Relaxed structures: WMo

Films of WMo with (100) faces were cut to different thicknesses. Each has the bulk's composition, and bare surfaces. Indices refer to the conventional cell of the ordered crystal (P4/nmm). On the cubic axes of the simpler crystal in which Mo and W aren't told apart, (100) is of the type {110}. The in-plane lattice was held at the bulk's, and all atoms relaxed.

WMo (P4/nmm), relaxed in r2SCAN+SOC:
{"group": "P4/nmm", "origin": 2, "cell": {"a": 4.47, "c": 6.32}, "sites": [["Mo", "2b", 0.25, 0.75, 0.5], ["Mo", "2c", 0.25, 0.25, 0.2505], ["W", "2a", 0.25, 0.75, 0], ["W", "2c", 0.25, 0.25, 0.749]]}

The (100) surface of WMo (P4/nmm), 4.4 Å film, relaxed in r2SCAN:
8
Lattice="4.4696 0 0 0 6.3176 0 0 0 15.2224" pbc="T T F"
W 0 0.013 6.591
W 2.235 1.583 6.605
Mo 0 3.146 6.587
Mo 2.235 4.747 6.589
Mo 0 1.57 8.634
Mo 2.235 3.172 8.636
W 0 4.734 8.617
W 2.235 6.304 8.631

The (100) surface of WMo (P4/nmm), 4.4 Å film, relaxed in PBEsol:
8
Lattice="4.4448 0 0 0 6.2816 0 0 0 15.2224" pbc="T T F"
W 0 0.012 6.595
W 2.222 1.573 6.605
Mo 0 3.128 6.597
Mo 2.222 4.718 6.595
Mo 0 1.564 8.628
Mo 2.222 3.154 8.626
W 0 4.708 8.618
W 2.222 6.27 8.627

The (100) surface of WMo (P4/nmm), 4.4 Å film, relaxed in r2SCAN+SOC:
8
Lattice="4.4696 0 0 0 6.32 0 0 0 15.2224" pbc="T T F"
W 0 0.013 6.593
W 2.235 1.586 6.603
Mo 0 3.145 6.585
Mo 2.235 4.747 6.588
Mo 0 1.573 8.634
Mo 2.235 3.175 8.638
W 0 4.734 8.619
W 2.235 6.307 8.63

The (100) surface of WMo (P4/nmm), 6.7 Å film, relaxed in r2SCAN:
12
Lattice="4.4696 0 0 0 6.3176 0 0 0 17.4449" pbc="T T F"
Mo 0 3.134 6.549
W 2.235 1.583 6.575
Mo 2.235 4.77 6.551
W 0 6.316 6.586
W 2.235 0.007 8.722
Mo 0 1.579 8.722
Mo 2.235 3.155 8.722
W 0 4.725 8.722
W 2.235 1.583 10.87
Mo 0 3.134 10.896
Mo 2.235 4.77 10.894
W 0 6.316 10.859

The (100) surface of WMo (P4/nmm), 6.7 Å film, relaxed in PBEsol:
12
Lattice="4.4448 0 0 0 6.2816 0 0 0 17.4449" pbc="T T F"
W 0 0.001 6.592
W 2.222 1.574 6.582
Mo 0 3.121 6.565
Mo 2.222 4.734 6.569
W 2.222 0.008 8.722
Mo 0 1.57 8.722
Mo 2.222 3.134 8.722
W 0 4.699 8.722
W 0 0.001 10.852
W 2.222 1.574 10.863
Mo 0 3.121 10.88
Mo 2.222 4.734 10.876

The (100) surface of WMo (P4/nmm), 6.7 Å film, relaxed in r2SCAN+SOC:
12
Lattice="4.4696 0 0 0 6.32 0 0 0 17.4449" pbc="T T F"
Mo 0 3.139 6.548
W 0 0.001 6.584
W 2.235 1.582 6.572
Mo 2.235 4.767 6.55
W 2.235 0.005 8.722
Mo 0 1.58 8.722
Mo 2.235 3.157 8.722
W 0 4.727 8.722
W 0 0.001 10.861
W 2.235 1.582 10.872
Mo 0 3.139 10.897
Mo 2.235 4.767 10.895

The (100) surface of WMo (P4/nmm), 8.9 Å film, relaxed in r2SCAN:
16
Lattice="4.4696 0 0 0 6.3176 0 0 0 19.6673" pbc="T T F"
Mo 0 3.144 6.537
Mo 2.235 4.765 6.54
W 0 0.011 6.574
W 2.235 1.583 6.575
W 2.235 0.004 8.711
Mo 0 1.58 8.716
Mo 2.235 3.16 8.704
W 0 4.73 8.7
W 2.235 1.587 10.967
Mo 0 3.158 10.963
Mo 2.235 4.738 10.951
W 0 6.313 10.956
Mo 0 1.553 13.128
Mo 2.235 3.174 13.131
W 0 4.735 13.093
W 2.235 6.306 13.093

The (100) surface of WMo (P4/nmm), 8.9 Å film, relaxed in PBEsol:
16
Lattice="4.4448 0 0 0 6.2816 0 0 0 19.6673" pbc="T T F"
W 0 0.01 6.587
W 2.222 1.573 6.589
Mo 0 3.126 6.562
Mo 2.222 4.735 6.562
W 2.222 0.005 8.719
Mo 0 1.572 8.725
Mo 2.222 3.142 8.715
W 0 4.703 8.71
Mo 2.222 4.71 10.942
W 0 6.277 10.949
W 2.222 1.578 10.958
Mo 0 3.14 10.952
Mo 0 1.547 13.105
Mo 2.222 3.155 13.105
W 0 4.708 13.078
W 2.222 6.272 13.08

The (100) surface of WMo (P4/nmm), 8.9 Å film, relaxed in r2SCAN+SOC:
16
Lattice="4.4696 0 0 0 6.32 0 0 0 19.6673" pbc="T T F"
Mo 0 3.145 6.536
Mo 2.235 4.763 6.54
W 0 0.011 6.574
W 2.235 1.582 6.572
W 2.235 0.003 8.712
Mo 0 1.583 8.716
Mo 2.235 3.161 8.704
W 0 4.732 8.702
W 2.235 1.588 10.966
Mo 0 3.159 10.963
Mo 2.235 4.737 10.952
W 0 6.317 10.955
Mo 0 1.557 13.127
Mo 2.235 3.175 13.132
W 0 4.738 13.095
W 2.235 6.309 13.093

The (100) surface of WMo (P4/nmm), 11.1 Å film, relaxed in r2SCAN:
20
Lattice="4.4696 0 0 0 6.3176 0 0 0 21.8897" pbc="T T F"
Mo 0 3.145 6.54
W 0 0.01 6.583
W 2.235 1.579 6.573
Mo 2.235 4.761 6.55
W 2.235 0.001 8.71
Mo 0 1.579 8.704
Mo 2.235 3.156 8.692
W 0 4.727 8.7
W 2.235 1.585 10.945
Mo 0 3.159 10.945
Mo 2.235 4.736 10.945
W 0 6.313 10.945
W 2.235 0.001 13.179
Mo 0 1.579 13.186
Mo 2.235 3.156 13.197
W 0 4.727 13.19
W 0 0.01 15.307
W 2.235 1.579 15.316
Mo 0 3.145 15.349
Mo 2.235 4.761 15.34

The (100) surface of WMo (P4/nmm), 11.1 Å film, relaxed in PBEsol:
20
Lattice="4.4448 0 0 0 6.2816 0 0 0 21.8897" pbc="T T F"
W 0 0.01 6.601
W 2.222 1.571 6.594
Mo 0 3.127 6.572
Mo 2.222 4.731 6.578
W 2.222 0.001 8.724
Mo 0 1.57 8.718
Mo 2.222 3.137 8.71
W 0 4.701 8.715
W 2.222 1.577 10.945
Mo 0 3.141 10.945
Mo 2.222 4.708 10.945
W 0 6.278 10.945
W 2.222 0.001 13.165
Mo 0 1.57 13.171
Mo 2.222 3.137 13.18
W 0 4.701 13.174
W 0 0.01 15.288
W 2.222 1.571 15.296
Mo 0 3.127 15.318
Mo 2.222 4.731 15.312

The (100) surface of WMo (P4/nmm), 11.1 Å film, relaxed in r2SCAN+SOC:
20
Lattice="4.4696 0 0 0 6.32 0 0 0 21.8897" pbc="T T F"
Mo 0 3.145 6.54
Mo 2.235 4.761 6.549
W 0 0.009 6.581
W 2.235 1.579 6.57
W 2.235 0.001 8.71
Mo 0 1.582 8.703
Mo 2.235 3.158 8.693
W 0 4.73 8.701
W 2.235 1.585 10.945
Mo 0 3.16 10.945
Mo 2.235 4.737 10.945
W 0 6.316 10.945
W 2.235 0.001 13.18
Mo 0 1.582 13.187
Mo 2.235 3.158 13.197
W 0 4.73 13.189
W 0 0.009 15.309
W 2.235 1.579 15.32
Mo 0 3.145 15.35
Mo 2.235 4.761 15.341
